Relaxed structures: InAl3O6

Biaxial strain was applied to InAl3O6 in the (10-10) plane. Positive strain is tensile. The atoms and the rest of the lattice relaxed, so that the only stress is the imposed one.

InAl3O6 (R3), -1.5% biaxial strain in the (10-10) plane, relaxed in PBE (VASP):
10
Lattice="-2.4647 4.4231 1.469 2.4654 4.4231 1.4703 -0.0007 4.4136 -2.91" pbc="T T T"
O 0.895 5.436 -1.5
O -0.521 7.742 -1.549
Al 0.003 1.918 -0.008
Al 0.002 4.658 0.018
O -1.72 5.448 -0.03
Al -0.003 8.656 0.01
In -0.015 11.517 0.037
O 1.581 7.742 0.342
O -1.053 7.745 1.265
O 0.832 5.438 1.562

InAl3O6 (R3), -0.75% biaxial strain in the (10-10) plane, relaxed in PBE (VASP):
10
Lattice="-2.4836 4.4553 1.4569 2.484 4.4553 1.4576 -0.0004 4.4502 -2.8989" pbc="T T T"
O 0.902 5.481 -1.496
O -0.528 7.805 -1.548
Al 0.001 1.933 -0.004
Al 0.001 4.689 0.009
O -1.733 5.487 -0.035
Al -0.001 8.722 0.005
In -0.007 11.594 0.019
O 1.594 7.805 0.328
O -1.064 7.806 1.251
O 0.835 5.482 1.547

InAl3O6 (R3), +0.75% biaxial strain in the (10-10) plane, relaxed in PBE (VASP):
10
Lattice="-2.5216 4.5191 1.4325 2.5211 4.5191 1.4317 0.0005 4.5246 -2.8814" pbc="T T T"
O -0.539 7.93 -1.551
O 0.913 5.571 -1.49
Al -0.001 1.96 0.004
Al 0 4.75 -0.01
O -1.761 5.566 -0.045
Al 0.002 8.855 -0.006
In 0.007 11.751 -0.021
O 1.622 7.931 0.295
O -1.084 7.93 1.221
O 0.842 5.569 1.517

InAl3O6 (R3), +1.5% biaxial strain in the (10-10) plane, relaxed in PBE (VASP):
10
Lattice="-2.5407 4.5507 1.42 2.5396 4.5507 1.4182 0.001 4.5622 -2.8742" pbc="T T T"
O -0.545 7.993 -1.554
O 0.917 5.616 -1.489
O -1.776 5.606 -0.052
Al -0.003 1.972 0.008
Al 0.001 4.78 -0.021
Al 0.004 8.922 -0.014
In 0.013 11.831 -0.042
O 1.635 7.995 0.277
O -1.092 7.992 1.206
O 0.845 5.612 1.501

InAl3O6 (R3), +1.5% biaxial strain in the (10-10) plane, other dimensions held, relaxed in PBE (VASP):
10
Lattice="-2.5402 4.5546 1.4449 2.5402 4.5546 1.4449 0 4.5546 -2.8898" pbc="T T T"
O 0.918 5.613 -1.489
O -0.548 7.992 -1.549
Al -0.002 1.969 0.007
Al 0 4.781 -0.005
O -1.775 5.608 -0.04
Al 0.003 8.918 0.004
In 0.008 11.831 -0.006
O 1.639 7.996 0.304
O -1.09 7.995 1.242
O 0.847 5.614 1.531
